Relaxed structures: TiNi2Al

In TiNi2Al, every Al atom was replaced by Zn, Ga or In. Each began in the structure of TiNi2Al, and the atoms and the lattice relaxed within its symmetry.

TiNi2Al (P4/mmm), relaxed in r2SCAN (our DFT code):
{"group": "P4/mmm", "cell": {"a": 2.966, "c": 5.769}, "sites": [["Al", "1a", 0, 0, 0], ["Ni", "2h", 0.5, 0.5, 0.2513], ["Ti", "1b", 0, 0, 0.5]]}

TiNi2Al (P4/mmm), relaxed in PBEsol (our DFT code):
{"group": "P4/mmm", "cell": {"a": 2.964, "c": 5.723}, "sites": [["Al", "1a", 0, 0, 0], ["Ni", "2h", 0.5, 0.5, 0.2534], ["Ti", "1b", 0, 0, 0.5]]}

TiNi2Al (P4/mmm), relaxed in LDA (VASP):
{"group": "P4/mmm", "cell": {"a": 2.934, "c": 5.676}, "sites": [["Al", "1a", 0, 0, 0], ["Ni", "2h", 0.5, 0.5, 0.2533], ["Ti", "1b", 0, 0, 0.5]]}

TiNi2Al (P4/mmm), relaxed in BEEF-vdW (VASP):
{"group": "P4/mmm", "cell": {"a": 3.002, "c": 5.807}, "sites": [["Al", "1a", 0, 0, 0], ["Ni", "2h", 0.5, 0.5, 0.2513], ["Ti", "1b", 0, 0, 0.5]]}

TiNi2Al (P4/mmm), relaxed in HSEsol (our DFT code):
{"group": "P4/mmm", "cell": {"a": 2.939, "c": 5.758}, "sites": [["Al", "1a", 0, 0, 0], ["Ni", "2h", 0.5, 0.5, 0.2623], ["Ti", "1b", 0, 0, 0.5]]}

TiNi2Al (P4/mmm), relaxed in HSE06 (our DFT code):
{"group": "P4/mmm", "cell": {"a": 2.963, "c": 5.806}, "sites": [["Al", "1a", 0, 0, 0], ["Ni", "2h", 0.5, 0.5, 0.2614], ["Ti", "1b", 0, 0, 0.5]]}

TiNi2Zn (P4/mmm), relaxed in r2SCAN (our DFT code):
{"group": "P4/mmm", "cell": {"a": 2.996, "c": 5.567}, "sites": [["Ni", "2h", 0.5, 0.5, 0.2502], ["Ti", "1b", 0, 0, 0.5], ["Zn", "1a", 0, 0, 0]]}

TiNi2Zn (P4/mmm), relaxed in PBEsol (our DFT code):
{"group": "P4/mmm", "cell": {"a": 2.988, "c": 5.526}, "sites": [["Ni", "2h", 0.5, 0.5, 0.2502], ["Ti", "1b", 0, 0, 0.5], ["Zn", "1a", 0, 0, 0]]}

TiNi2Zn (P4/mmm), relaxed in BEEF-vdW (VASP):
{"group": "P4/mmm", "cell": {"a": 3.021, "c": 5.736}, "sites": [["Ni", "2h", 0.5, 0.5, 0.2545], ["Ti", "1b", 0, 0, 0.5], ["Zn", "1a", 0, 0, 0]]}

TiNi2Zn (P4/mmm), relaxed in HSE06 (our DFT code):
{"group": "P4/mmm", "cell": {"a": 2.996, "c": 5.63}, "sites": [["Ni", "2h", 0.5, 0.5, 0.2573], ["Ti", "1b", 0, 0, 0.5], ["Zn", "1a", 0, 0, 0]]}

TiNi2Zn (P4/mmm), relaxed in LDA (CP2K):
{"group": "P4/mmm", "cell": {"a": 2.961, "c": 5.448}, "sites": [["Ni", "2h", 0.5, 0.5, 0.2491], ["Ti", "1b", 0, 0, 0.5], ["Zn", "1a", 0, 0, 0]]}

TiNi2Ga (P4/mmm), relaxed in PBEsol (our DFT code):
{"group": "P4/mmm", "cell": {"a": 3.013, "c": 5.543}, "sites": [["Ga", "1a", 0, 0, 0], ["Ni", "2h", 0.5, 0.5, 0.2551], ["Ti", "1b", 0, 0, 0.5]]}

TiNi2Ga (P4/mmm), relaxed in LDA (VASP):
{"group": "P4/mmm", "cell": {"a": 2.982, "c": 5.487}, "sites": [["Ga", "1a", 0, 0, 0], ["Ni", "2h", 0.5, 0.5, 0.2547], ["Ti", "1b", 0, 0, 0.5]]}

TiNi2Ga (P4/mmm), relaxed in BEEF-vdW (VASP):
{"group": "P4/mmm", "cell": {"a": 3.06, "c": 5.652}, "sites": [["Ga", "1a", 0, 0, 0], ["Ni", "2h", 0.5, 0.5, 0.2566], ["Ti", "1b", 0, 0, 0.5]]}

TiNi2Ga (P4/mmm), relaxed in HSEsol (our DFT code):
{"group": "P4/mmm", "cell": {"a": 2.975, "c": 5.61}, "sites": [["Ga", "1a", 0, 0, 0], ["Ni", "2h", 0.5, 0.5, 0.2619], ["Ti", "1b", 0, 0, 0.5]]}

TiNi2Ga (P4/mmm), relaxed in HSE06 (our DFT code):
{"group": "P4/mmm", "cell": {"a": 3.003, "c": 5.673}, "sites": [["Ga", "1a", 0, 0, 0], ["Ni", "2h", 0.5, 0.5, 0.263], ["Ti", "1b", 0, 0, 0.5]]}

TiNi2In (P4/mmm), relaxed in r2SCAN (our DFT code):
{"group": "P4/mmm", "cell": {"a": 3.073, "c": 6.061}, "sites": [["In", "1a", 0, 0, 0], ["Ni", "2h", 0.5, 0.5, 0.2872], ["Ti", "1b", 0, 0, 0.5]]}

TiNi2In (P4/mmm), relaxed in PBEsol (our DFT code):
{"group": "P4/mmm", "cell": {"a": 3.063, "c": 6.008}, "sites": [["In", "1a", 0, 0, 0], ["Ni", "2h", 0.5, 0.5, 0.2868], ["Ti", "1b", 0, 0, 0.5]]}

TiNi2In (P4/mmm), relaxed in BEEF-vdW (VASP):
{"group": "P4/mmm", "cell": {"a": 3.117, "c": 6.144}, "sites": [["In", "1a", 0, 0, 0], ["Ni", "2h", 0.5, 0.5, 0.2883], ["Ti", "1b", 0, 0, 0.5]]}

TiNi2In (P4/mmm), relaxed in HSE06 (our DFT code):
{"group": "P4/mmm", "cell": {"a": 3.056, "c": 6.116}, "sites": [["In", "1a", 0, 0, 0], ["Ni", "2h", 0.5, 0.5, 0.2892], ["Ti", "1b", 0, 0, 0.5]]}

TiNi2In (P4/mmm), relaxed in LDA (CP2K):
{"group": "P4/mmm", "cell": {"a": 3.034, "c": 5.94}, "sites": [["In", "1a", 0, 0, 0], ["Ni", "2h", 0.5, 0.5, 0.2877], ["Ti", "1b", 0, 0, 0.5]]}

TiNi2Ga (P4/mmm), held on the lattice of TiNi2Al, relaxed in r2SCAN (our DFT code):
{"group": "P4/mmm", "cell": {"a": 2.965, "c": 5.771}, "sites": [["Ga", "1a", 0, 0, 0], ["Ni", "2h", 0.5, 0.5, 0.2527], ["Ti", "1b", 0, 0, 0.5]]}

TiNi2Ga (P4/mmm), held on the lattice of TiNi2Al, relaxed in PBEsol (our DFT code):
{"group": "P4/mmm", "cell": {"a": 2.964, "c": 5.723}, "sites": [["Ga", "1a", 0, 0, 0], ["Ni", "2h", 0.5, 0.5, 0.2546], ["Ti", "1b", 0, 0, 0.5]]}

TiNi2Ga (P4/mmm), held on the lattice of TiNi2Al, relaxed in BEEF-vdW (VASP):
{"group": "P4/mmm", "cell": {"a": 3.002, "c": 5.808}, "sites": [["Ga", "1a", 0, 0, 0], ["Ni", "2h", 0.5, 0.5, 0.2558], ["Ti", "1b", 0, 0, 0.5]]}

TiNi2Ga (P4/mmm), held on the lattice of TiNi2Al, relaxed in HSE06 (our DFT code):
{"group": "P4/mmm", "cell": {"a": 2.962, "c": 5.807}, "sites": [["Ga", "1a", 0, 0, 0], ["Ni", "2h", 0.5, 0.5, 0.264], ["Ti", "1b", 0, 0, 0.5]]}

TiNi2Ga (P4/mmm), held on the lattice of TiNi2Al, relaxed in LDA (CP2K):
{"group": "P4/mmm", "cell": {"a": 2.922, "c": 5.663}, "sites": [["Ga", "1a", 0, 0, 0], ["Ni", "2h", 0.5, 0.5, 0.2529], ["Ti", "1b", 0, 0, 0.5]]}
